Computed properties of Cr4Mn6AlIn (P4/mmm)

This crystal was derived from Cr2Mn3Al (P4/mmm) by making a 1 + 1 superlattice of Al and In (001) planes.

r2SCAN: meta-GGA DFT (VASP), gave the structure
HSE06: hybrid DFT (VASP), at the r2SCAN geometry
PBEsol: plane-wave DFT (GPAW), relaxed for itself
MACE-MPA-0: machine-learned potential, relaxed for itself

Computing times, on virtual CPUs of a shared Intel Xeon server
Method | k-points | One run
r2SCAN (VASP) | 11×11×2 | not given
r2SCAN (GPAW) | 11×11×2 | 4.7 min on 8 CPUs
PBEsol (GPAW) | 11×11×2 | 95 s on 8 CPUs
MS2 (GPAW) | 11×11×2 | 3.8 min on 8 CPUs
HSE06 (VASP) | 10×10×2 | not given
M06-SX (VASP) | 10×10×2 | not given
MACE-MPA-0 | n/a | under 1 s on 1 CPU
One run is the wall time to compute the 12-atom cell from scratch, at fixed geometry with those k-points, plus any analysis of its bands, orbitals and charges, which differs between methods. HSE06 (VASP) takes its exact exchange from every second k-point along each axis. M06-SX (VASP) takes its exact exchange from every second k-point along each axis.

The properties listed below are for a state with no moment on Cr or Mn. The formation energy's elemental references include antiferromagnetic fcc Mn. HSE06 tends to make a metal's bands too wide and its moments too large, so a GGA is often nearer to measurement. The density of states is a broadened average over interpolated bands, and can be 20% or more from the value at the Fermi level itself.

Property | Method and value
Formation energy (eV/atom) | r2SCAN gives 0.277, MACE-MPA-0 gives −0.032
Volume per atom (Å³) | r2SCAN gives 11.76, PBEsol gives 11.68, MACE-MPA-0 gives 12.56
Bulk modulus (GPa) | MACE-MPA-0 gives 122
Density of states within 0.4 eV of E_F (states/eV per atom) | r2SCAN gives 0.72, HSE06 gives 0.27, PBEsol gives 0.97

It has no band gap in r2SCAN, and the states at the Fermi level are mainly Mn d and Cr d. It has none in HSE06 or M06-SX either.

At 0 K, MACE-MPA-0 finds no imaginary vibration in a supercell of 48 atoms. In r2SCAN it is unstable against its elements.

data_Cr4Mn6AlIn
_symmetry_space_group_name_H-M 'P4/mmm'
_symmetry_Int_Tables_number 123
_cell_length_a 2.823
_cell_length_b 2.823
_cell_length_c 17.708
_cell_angle_alpha 90
_cell_angle_beta 90
_cell_angle_gamma 90
loop_
_atom_site_label
_atom_site_fract_x
_atom_site_fract_y
_atom_site_fract_z
In1 0 0 0
Al1 0 0 0.5
Cr1 0 0 0.179
Cr2 0 0 0.3409
Mn1 0.5 0.5 0.2605
Mn2 0.5 0.5 0.1109
Mn3 0.5 0.5 0.412